Relaxed structures: LiAgAlGaS4

In LiAgAlGaS4, every Ga atom was replaced by Sc or In. Each began in the structure of LiAgAlGaS4, and the atoms and the lattice relaxed within its symmetry.

LiAgAlGaS4 (I-4), relaxed in LDA (Quantum ESPRESSO):
{"group": "I-4", "cell": {"a": 5.508, "c": 10.308}, "sites": [["Ag", "2d", 0, 0.5, 0.75], ["Al", "2c", 0, 0.5, 0.25], ["Ga", "2b", 0, 0, 0.5], ["Li", "2a", 0, 0, 0], ["S", "8g", 0.2245, 0.2585, 0.3781]]}

LiAgScAlS4 (I-4), relaxed in PBEsol (our DFT code):
{"group": "I-4", "cell": {"a": 5.619, "c": 10.817}, "sites": [["Ag", "2d", 0, 0.5, 0.75], ["Al", "2c", 0, 0.5, 0.25], ["Li", "2a", 0, 0, 0], ["S", "8g", 0.2281, 0.7318, 0.1273], ["Sc", "2b", 0, 0, 0.5]]}

LiAgScAlS4 (I-4), relaxed in r2SCAN (our DFT code):
{"group": "I-4", "cell": {"a": 5.7, "c": 10.808}, "sites": [["Ag", "2d", 0, 0.5, 0.75], ["Al", "2c", 0, 0.5, 0.25], ["Li", "2a", 0, 0, 0], ["S", "8g", 0.2257, 0.727, 0.127], ["Sc", "2b", 0, 0, 0.5]]}

LiAgScAlS4 (I-4), relaxed in LDA (Quantum ESPRESSO):
{"group": "I-4", "cell": {"a": 5.54, "c": 10.733}, "sites": [["Ag", "2d", 0, 0.5, 0.75], ["Al", "2c", 0, 0.5, 0.25], ["Li", "2a", 0, 0, 0], ["S", "8g", 0.2275, 0.7349, 0.127], ["Sc", "2b", 0, 0, 0.5]]}

LiAgAlInS4 (I-4), relaxed in PBEsol (our DFT code):
{"group": "I-4", "cell": {"a": 5.644, "c": 10.803}, "sites": [["Ag", "2d", 0, 0.5, 0.75], ["Al", "2c", 0, 0.5, 0.25], ["In", "2b", 0, 0, 0.5], ["Li", "2a", 0, 0, 0], ["S", "8g", 0.2261, 0.736, 0.1287]]}

LiAgAlInS4 (I-4), relaxed in r2SCAN (our DFT code):
{"group": "I-4", "cell": {"a": 5.722, "c": 10.758}, "sites": [["Ag", "2d", 0, 0.5, 0.75], ["Al", "2c", 0, 0.5, 0.25], ["In", "2b", 0, 0, 0.5], ["Li", "2a", 0, 0, 0], ["S", "8g", 0.2241, 0.7306, 0.1281]]}

LiAgAlInS4 (I-4), relaxed in LDA (Quantum ESPRESSO):
{"group": "I-4", "cell": {"a": 5.561, "c": 10.731}, "sites": [["Ag", "2d", 0, 0.5, 0.75], ["Al", "2c", 0, 0.5, 0.25], ["In", "2b", 0, 0, 0.5], ["Li", "2a", 0, 0, 0], ["S", "8g", 0.2254, 0.739, 0.1282]]}

LiAgScAlS4 (I-4), held on the lattice of LiAgAlGaS4, relaxed in HSE06 (our DFT code):
{"group": "I-4", "cell": {"a": 5.665, "c": 10.356}, "sites": [["Ag", "2d", 0, 0.5, 0.75], ["Al", "2c", 0, 0.5, 0.25], ["Li", "2a", 0, 0, 0], ["S", "8g", 0.2223, 0.7316, 0.1249], ["Sc", "2b", 0, 0, 0.5]]}

LiAgScAlS4 (I-4), held on the lattice of LiAgAlGaS4, relaxed in PBEsol (our DFT code):
{"group": "I-4", "cell": {"a": 5.589, "c": 10.363}, "sites": [["Ag", "2d", 0, 0.5, 0.75], ["Al", "2c", 0, 0.5, 0.25], ["Li", "2a", 0, 0, 0], ["S", "8g", 0.225, 0.737, 0.1256], ["Sc", "2b", 0, 0, 0.5]]}

LiAgScAlS4 (I-4), held on the lattice of LiAgAlGaS4, relaxed in r2SCAN (our DFT code):
{"group": "I-4", "cell": {"a": 5.658, "c": 10.327}, "sites": [["Ag", "2d", 0, 0.5, 0.75], ["Al", "2c", 0, 0.5, 0.25], ["Li", "2a", 0, 0, 0], ["S", "8g", 0.2226, 0.7329, 0.1253], ["Sc", "2b", 0, 0, 0.5]]}

LiAgScAlS4 (I-4), held on the lattice of LiAgAlGaS4, relaxed in LDA (Quantum ESPRESSO):
{"group": "I-4", "cell": {"a": 5.508, "c": 10.308}, "sites": [["Ag", "2d", 0, 0.5, 0.75], ["Al", "2c", 0, 0.5, 0.25], ["Li", "2a", 0, 0, 0], ["S", "8g", 0.2243, 0.7397, 0.1252], ["Sc", "2b", 0, 0, 0.5]]}
